Relaxed structures: Si

Films of Si with (311) faces were cut to different thicknesses. Hydrogen caps every broken bond. The in-plane lattice was held at the bulk's, and all atoms relaxed.

Si (Fd-3m), relaxed in N12 (VASP):
{"group": "Fd-3m", "origin": 2, "cell": {"a": 5.361}, "sites": [["Si", "8a", 0.125, 0.125, 0.125]]}

The (311) surface of Si (Fd-3m), 6.6 Å film, hydrogen-capped, relaxed in HSE06 (our DFT code):
14
Lattice="6.6621 0 0 -1.1103 3.6826 0 0 0 20.0656" pbc="T T F"
H 0.712 2.223 6.503
H 4.398 0.14 6.552
H 3.742 2.315 6.552
Si 4.45 1.342 7.389
Si -0.002 2.008 7.798
Si 1.113 0.335 9.012
Si 3.328 1.003 9.421
Si 3.334 3.014 10.645
Si 5.549 3.682 11.054
Si 0.002 2.009 12.268
Si 2.212 2.676 12.677
H 3.375 0.195 13.514
H 2.92 1.703 13.514
H 5.95 1.794 13.562

The (311) surface of Si (Fd-3m), 6.6 Å film, hydrogen-capped, relaxed in PBEsol (our DFT code):
14
Lattice="6.6549 0 0 -1.1091 3.6786 0 0 0 20.0656" pbc="T T F"
H 0.727 2.226 6.499
H 4.394 0.118 6.554
H 3.727 2.33 6.554
Si 4.446 1.34 7.394
Si 0 2.007 7.801
Si 1.112 0.335 9.014
Si 3.325 1.002 9.422
Si 3.33 3.011 10.643
Si 5.543 3.678 11.051
Si 0 2.006 12.264
Si 2.209 2.673 12.672
H 3.37 0.216 13.512
H 2.928 1.683 13.512
H 5.928 1.787 13.567

The (311) surface of Si (Fd-3m), 6.6 Å film, hydrogen-capped, relaxed in r2SCAN (our DFT code):
14
Lattice="6.6678 0 0 -1.1113 3.6858 0 0 0 20.0656" pbc="T T F"
H 0.713 2.225 6.503
H 4.401 0.139 6.556
H 3.744 2.317 6.556
Si 4.454 1.343 7.391
Si -0.002 2.01 7.797
Si 1.114 0.336 9.011
Si 3.33 1.004 9.421
Si 3.337 3.017 10.645
Si 5.554 3.685 11.054
Si 0.002 2.011 12.268
Si 2.214 2.678 12.675
H 3.378 0.196 13.51
H 2.923 1.704 13.51
H 5.955 1.795 13.563

The (311) surface of Si (Fd-3m), 6.6 Å film, hydrogen-capped, relaxed in N12 (VASP):
14
Lattice="6.566 0 0 -1.0943 3.6295 0 0 0 20.0656" pbc="T T F"
H 4.338 0.133 6.598
H 0.703 2.192 6.55
H 3.688 2.287 6.598
Si 4.386 1.322 7.426
Si -0.001 1.979 7.829
Si 1.097 0.331 9.027
Si 3.28 0.989 9.43
Si 3.286 2.97 10.636
Si 5.469 3.629 11.039
Si 0.001 1.98 12.237
Si 2.18 2.637 12.64
H 3.323 0.197 13.467
H 2.878 1.673 13.467
H 5.863 1.768 13.515

The (311) surface of Si (Fd-3m), 9.8 Å film, hydrogen-capped, relaxed in HSE06 (our DFT code):
18
Lattice="6.6621 0 0 -1.1103 3.6826 0 0 0 23.3433" pbc="T T F"
H 0.713 2.224 6.502
H 4.397 0.139 6.553
H 3.741 2.315 6.553
Si 4.451 1.342 7.39
Si 0 2.009 7.797
Si 1.114 0.336 9.012
Si 3.33 1.004 9.424
Si 3.332 3.013 10.649
Si 0.001 0 11.057
Si -0.001 2.009 12.286
Si 2.22 2.678 12.694
Si 3.332 1.005 13.92
Si 5.548 1.673 14.331
Si 0 0 15.546
Si 2.211 0.667 15.953
H 2.265 1.869 16.79
H 1.81 3.377 16.79
H 4.839 3.468 16.842

The (311) surface of Si (Fd-3m), 9.8 Å film, hydrogen-capped, relaxed in r2SCAN (our DFT code):
18
Lattice="6.6678 0 0 -1.1113 3.6858 0 0 0 23.3433" pbc="T T F"
H 0.713 2.225 6.499
H 4.401 0.139 6.557
H 3.744 2.317 6.557
Si 4.455 1.343 7.391
Si 0 2.01 7.795
Si 1.115 0.336 9.01
Si 3.332 1.005 9.423
Si 3.335 3.016 10.649
Si 0.001 0 11.057
Si -0.001 2.01 12.286
Si 2.221 2.68 12.695
Si 3.335 1.006 13.92
Si 5.553 1.674 14.334
Si 0 0 15.548
Si 2.213 0.667 15.952
H 2.267 1.872 16.787
H 1.813 3.379 16.787
H 4.843 3.471 16.844

The (311) surface of Si (Fd-3m), 9.8 Å film, hydrogen-capped, relaxed in N12 (VASP):
18
Lattice="6.566 0 0 -1.0943 3.6295 0 0 0 23.3433" pbc="T T F"
H 4.333 0.131 6.626
H 0.698 2.19 6.569
H 3.683 2.286 6.626
Si 4.385 1.322 7.451
Si -0.001 1.979 7.85
Si 1.097 0.331 9.05
Si 3.281 0.989 9.456
Si 3.284 2.97 10.664
Si 0 0 11.066
Si 0 1.98 12.277
Si 2.188 2.639 12.679
Si 3.285 0.991 13.887
Si 5.469 1.649 14.294
Si 0.001 0 15.493
Si 2.181 0.658 15.892
H 2.233 1.849 16.717
H 1.789 3.324 16.717
H 4.773 3.419 16.775

The (311) surface of Si (Fd-3m), 13.1 Å film, hydrogen-capped, relaxed in HSE06 (our DFT code):
22
Lattice="6.6621 0 0 -1.1103 3.6826 0 0 0 26.6209" pbc="T T F"
H 0.712 2.223 6.501
H 4.397 0.139 6.554
H 3.741 2.315 6.554
Si 4.452 1.342 7.39
Si 0 2.009 7.797
Si 1.114 0.336 9.012
Si 3.33 1.004 9.424
Si 3.333 3.014 10.65
Si 0.001 0 11.057
Si 0.001 2.009 12.286
Si 2.221 2.678 12.697
Si 3.33 1.004 13.924
Si 5.551 1.674 14.335
Si 5.55 3.682 15.563
Si 2.219 0.669 15.971
Si 2.221 2.678 17.197
Si 4.437 3.347 17.609
Si 5.552 1.674 18.824
Si 1.1 2.34 19.23
H 1.81 1.368 20.067
H 4.839 1.459 20.12
H 1.155 3.543 20.067

The (311) surface of Si (Fd-3m), 13.1 Å film, hydrogen-capped, relaxed in PBEsol (our DFT code):
22
Lattice="6.6549 0 0 -1.1091 3.6786 0 0 0 26.6209" pbc="T T F"
H 0.724 2.225 6.499
H 4.391 0.117 6.561
H 3.724 2.33 6.561
Si 4.445 1.34 7.4
Si 0 2.007 7.804
Si 1.112 0.335 9.018
Si 3.326 1.003 9.431
Si 3.329 3.01 10.654
Si 0 0 11.061
Si 0 2.007 12.287
Si 2.219 2.675 12.698
Si 3.327 1.003 13.923
Si 5.545 1.672 14.334
Si 0 0 15.56
Si 2.217 0.668 15.967
Si 2.22 2.676 17.19
Si 4.434 3.343 17.603
Si 5.546 1.672 18.817
Si 1.101 2.338 19.221
H 1.822 1.349 20.06
H 4.822 1.454 20.122
H 1.155 3.562 20.06

The (311) surface of Si (Fd-3m), 13.1 Å film, hydrogen-capped, relaxed in r2SCAN (our DFT code):
22
Lattice="6.6678 0 0 -1.1113 3.6858 0 0 0 26.6209" pbc="T T F"
H 0.712 2.225 6.496
H 4.4 0.139 6.557
H 3.743 2.317 6.557
Si 4.455 1.343 7.391
Si 0 2.01 7.793
Si 1.115 0.336 9.007
Si 3.333 1.005 9.423
Si 3.336 3.016 10.649
Si 0.001 0 11.055
Si 0.001 2.011 12.285
Si 2.223 2.681 12.696
Si 3.333 1.005 13.924
Si 5.556 1.675 14.336
Si 5.555 3.685 15.566
Si 2.221 0.67 15.972
Si 2.224 2.681 17.198
Si 4.441 3.349 17.613
Si 5.557 1.675 18.828
Si 1.102 2.343 19.23
H 1.813 1.369 20.064
H 4.844 1.461 20.124
H 1.157 3.547 20.064

The (311) surface of Si (Fd-3m), 13.1 Å film, hydrogen-capped, relaxed in N12 (VASP):
22
Lattice="6.566 0 0 -1.0943 3.6295 0 0 0 26.6209" pbc="T T F"
H 4.337 0.133 6.643
H 0.701 2.191 6.593
H 3.688 2.287 6.643
Si 4.386 1.322 7.471
Si -0.001 1.98 7.873
Si 1.097 0.331 9.072
Si 3.282 0.989 9.478
Si 3.284 2.97 10.687
Si 0.001 0 11.089
Si 0 1.98 12.3
Si 2.189 2.64 12.705
Si 3.282 0.99 13.916
Si 5.471 1.65 14.32
Si 6.565 0 15.532
Si 2.187 0.659 15.934
Si 2.19 2.64 17.143
Si 4.374 3.299 17.548
Si 5.472 1.65 18.748
Si 1.086 2.307 19.15
H 1.784 1.343 19.977
H 4.771 1.439 20.028
H 1.135 3.497 19.977

The (311) surface of Si (Fd-3m), 16.4 Å film, hydrogen-capped, relaxed in HSE06 (our DFT code):
26
Lattice="6.6621 0 0 -1.1103 3.6826 0 0 0 29.8985" pbc="T T F"
H 0.711 2.223 6.5
H 4.396 0.139 6.554
H 3.74 2.314 6.554
Si 4.451 1.342 7.391
Si -0.001 2.009 7.796
Si 1.114 0.336 9.011
Si 3.33 1.004 9.425
Si 3.333 3.013 10.651
Si 0.001 0 11.057
Si 0.001 2.009 12.286
Si 2.221 2.678 12.697
Si 3.331 1.004 13.925
Si 5.552 1.674 14.335
Si 0 0 15.564
Si 2.221 0.67 15.973
Si 2.22 2.678 17.201
Si 4.441 3.348 17.613
Si 5.55 1.674 18.841
Si 1.109 2.343 19.248
Si 2.222 0.67 20.474
Si 4.438 1.338 20.887
Si 4.442 3.348 22.102
Si 1.101 0.332 22.508
H 1.156 1.535 23.344
H 0.701 3.042 23.344
H 3.73 3.133 23.398

The (311) surface of Si (Fd-3m), 16.4 Å film, hydrogen-capped, relaxed in PBEsol (our DFT code):
26
Lattice="6.6549 0 0 -1.1091 3.6786 0 0 0 29.8985" pbc="T T F"
H 0.719 2.223 6.499
H 4.385 0.115 6.564
H 3.718 2.328 6.564
Si 4.44 1.339 7.403
Si -0.004 2.005 7.805
Si 1.108 0.334 9.019
Si 3.322 1.002 9.434
Si 3.326 3.009 10.657
Si 5.543 3.678 11.062
Si -0.001 2.006 12.288
Si 2.217 2.675 12.701
Si 3.327 1.003 13.926
Si 5.545 1.672 14.336
Si 0.001 0 15.563
Si 2.219 0.669 15.972
Si 2.22 2.676 17.197
Si 4.438 3.345 17.61
Si 5.548 1.673 18.837
Si 1.111 2.341 19.242
Si 2.224 0.671 20.465
Si 4.438 1.338 20.88
Si 4.441 3.345 22.094
Si 1.105 0.333 22.496
H 1.16 1.557 23.334
H 0.718 3.023 23.334
H 3.718 3.127 23.399

The (311) surface of Si (Fd-3m), 16.4 Å film, hydrogen-capped, relaxed in r2SCAN (our DFT code):
26
Lattice="6.6678 0 0 -1.1113 3.6858 0 0 0 29.8985" pbc="T T F"
H 0.71 2.225 6.494
H 4.398 0.138 6.556
H 3.741 2.316 6.556
Si 4.454 1.343 7.39
Si -0.001 2.01 7.791
Si 1.115 0.336 9.005
Si 3.331 1.004 9.422
Si 3.335 3.016 10.648
Si 0.001 0 11.053
Si 0.001 2.011 12.283
Si 2.223 2.681 12.696
Si 3.334 1.005 13.924
Si 5.557 1.675 14.334
Si 0 0 15.564
Si 2.223 0.67 15.974
Si 2.222 2.681 17.202
Si 4.445 3.351 17.616
Si 5.556 1.675 18.845
Si 1.11 2.345 19.251
Si 2.225 0.671 20.476
Si 4.442 1.339 20.893
Si 4.447 3.351 22.108
Si 1.103 0.333 22.509
H 1.159 1.537 23.342
H 0.704 3.045 23.342
H 3.735 3.137 23.404

The (311) surface of Si (Fd-3m), 16.4 Å film, hydrogen-capped, relaxed in N12 (VASP):
26
Lattice="6.566 0 0 -1.0943 3.6295 0 0 0 29.8985" pbc="T T F"
H 0.703 2.192 6.616
H 4.339 0.133 6.669
H 3.689 2.287 6.669
Si 4.388 1.323 7.496
Si 0.002 1.98 7.897
Si 1.099 0.331 9.096
Si 3.283 0.99 9.502
Si 3.286 2.97 10.711
Si 0.002 0.001 11.112
Si 0.001 1.98 12.323
Si 2.19 2.64 12.729
Si 3.283 0.99 13.94
Si 5.472 1.65 14.343
Si 0 0 15.555
Si 2.188 0.66 15.959
Si 2.187 2.639 17.17
Si 4.376 3.299 17.575
Si 5.47 1.649 18.786
Si 1.092 2.309 19.188
Si 2.189 0.66 20.396
Si 4.373 1.318 20.803
Si 4.376 3.299 22.002
Si 1.083 0.327 22.402
H 1.133 1.517 23.229
H 0.688 2.992 23.229
H 3.675 3.088 23.283
